Crystal record: K2PbF4 (I4/mmm)

This crystal was modelled from K2PtF4 (I4/mmm; itself made from K2NiF4 by substitution) by replacing Pt by Pb.

PBEsol: plane-wave DFT (VASP), gave the structure
MACE-MPA-0: machine-learned potential, relaxed for itself
SCAN: meta-GGA DFT (VASP), at the PBEsol geometry

Computing times, on virtual CPUs of a shared server
Method | k-points | One run
PBEsol (VASP) | 8×8×8 | 4.7 min on 1 CPU
SCAN (VASP) | 8×8×8 | 9.9 min on 2 CPUs
MACE-MPA-0 | n/a | under 1 s on 1 CPU
One run is the wall time to compute the 7-atom cell from scratch, at fixed geometry with those k-points, plus any analysis of its bands, orbitals and charges, which differs between methods.

A machine-learned potential finds that this structure, once disturbed, distorts and gains at least 61 meV per atom. Spin-orbit coupling is left out of the properties listed below, though the crystal holds Pb.

The crystal is tetragonal (I4/mmm). Its primitive cell in fractional coordinates:
a, b, c = 4.758, 4.758, 7.559 Å; α, β, γ = 108.34°, 71.66°, 90°
F 0 0.5 0
F 0.5 0 0
F 0.1759 0.8241 0.6483
F 0.8241 0.1759 0.3517
K 0.3567 0.6433 0.2866
K 0.6433 0.3567 0.7134
Pb 0 0 0

Pb has 6 F at 2.38 Å.

At 0 K, MACE-MPA-0 finds it unstable, with imaginary vibration at the zone centre (down to 88i cm⁻¹).

Property | Method and value
Band gap (eV) | PBEsol gives 3.32, SCAN gives 3.75
Formation energy (eV/atom) | PBEsol gives −2.484
Volume per atom (Å³) | PBEsol gives 21.89, MACE-MPA-0 gives 23.43
Harmonic-mean electron mass (m_e) | PBEsol gives 1.043
Harmonic-mean hole mass (m_e) | PBEsol gives 0.55

In PBEsol the gap is indirect; the valence edge is mainly F p and Pb s; the conduction edge is mainly F p and Pb p.